Relaxed structures: TiFeO3

Biaxial strain was applied to TiFeO3 in the (0001) plane. Positive strain is tensile. The atoms and the rest of the lattice relaxed, so that the only stress is the imposed one.

TiFeO3 (R-3), spin-polarized, relaxed in LDA (CP2K):
{"group": "R-3", "cell": {"a": 4.975, "c": 13.693}, "sites": [["Fe", "6c", 0, 0, 0.1487], ["O", "18f", 0.012, 0.3147, 0.2528], ["Ti", "6c", 0, 0, 0.3518]]}

TiFeO3 (R-3), -2.4% biaxial strain in the (0001) plane, spin-polarized, relaxed in PBE (VASP):
{"group": "R-3", "cell": {"a": 4.962, "c": 14.428}, "sites": [["Fe", "6c", 0, 0, 0.1512], ["O", "18f", 0.0125, 0.3167, 0.2541], ["Ti", "6c", 0, 0, 0.3519]]}

TiFeO3 (R-3), -2.4% biaxial strain in the (0001) plane, spin-polarized, relaxed in LDA (CP2K):
{"group": "R-3", "cell": {"a": 4.855, "c": 14.044}, "sites": [["Fe", "6c", 0, 0, 0.1514], ["O", "18f", 0.0094, 0.6945, 0.2531], ["Ti", "6c", 0, 0, 0.351]]}

TiFeO3 (R-3), -1.2% biaxial strain in the (0001) plane, spin-polarized, relaxed in PBE (VASP):
{"group": "R-3", "cell": {"a": 5.023, "c": 14.261}, "sites": [["Fe", "6c", 0, 0, 0.1499], ["O", "18f", 0.0141, 0.6971, 0.2539], ["Ti", "6c", 0, 0, 0.3522]]}

TiFeO3 (R-3), -1.2% biaxial strain in the (0001) plane, spin-polarized, relaxed in LDA (CP2K):
{"group": "R-3", "cell": {"a": 4.915, "c": 13.868}, "sites": [["Fe", "6c", 0, 0, 0.15], ["O", "18f", 0.0107, 0.3148, 0.253], ["Ti", "6c", 0, 0, 0.3514]]}

TiFeO3 (R-3), +1.2% biaxial strain in the (0001) plane, spin-polarized, relaxed in PBE (VASP):
{"group": "R-3", "cell": {"a": 5.145, "c": 13.932}, "sites": [["Fe", "6c", 0, 0, 0.1477], ["O", "18f", 0.0156, 0.3656, 0.9203], ["Ti", "6c", 0, 0, 0.3527]]}

TiFeO3 (R-3), +1.2% biaxial strain in the (0001) plane, spin-polarized, relaxed in LDA (CP2K):
{"group": "R-3", "cell": {"a": 5.034, "c": 13.522}, "sites": [["Fe", "6c", 0, 0, 0.1474], ["O", "18f", 0.0131, 0.3147, 0.2527], ["Ti", "6c", 0, 0, 0.3522]]}

TiFeO3 (R-3), +2.4% biaxial strain in the (0001) plane, spin-polarized, relaxed in PBE (VASP):
{"group": "R-3", "cell": {"a": 5.206, "c": 13.768}, "sites": [["Fe", "6c", 0, 0, 0.1468], ["O", "18f", 0.0149, 0.3659, 0.9202], ["Ti", "6c", 0, 0, 0.3528]]}

TiFeO3 (R-3), +2.4% biaxial strain in the (0001) plane, spin-polarized, relaxed in LDA (CP2K):
{"group": "R-3", "cell": {"a": 5.094, "c": 13.354}, "sites": [["Fe", "6c", 0, 0, 0.1461], ["O", "18f", 0.0139, 0.6991, 0.2526], ["Ti", "6c", 0, 0, 0.3525]]}

TiFeO3 (R-3), +2.4% biaxial strain in the (0001) plane, other dimensions held, spin-polarized, relaxed in PBE (VASP):
{"group": "R-3", "cell": {"a": 5.206, "c": 14.095}, "sites": [["Fe", "6c", 0, 0, 0.1482], ["O", "18f", 0.0146, 0.3671, 0.9207], ["Ti", "6c", 0, 0, 0.3534]]}

TiFeO3 (R-3), +2.4% biaxial strain in the (0001) plane, other dimensions held, spin-polarized, relaxed in LDA (CP2K):
{"group": "R-3", "cell": {"a": 5.094, "c": 13.695}, "sites": [["Fe", "6c", 0, 0, 0.1478], ["O", "18f", 0.015, 0.6997, 0.2531], ["Ti", "6c", 0, 0, 0.3525]]}
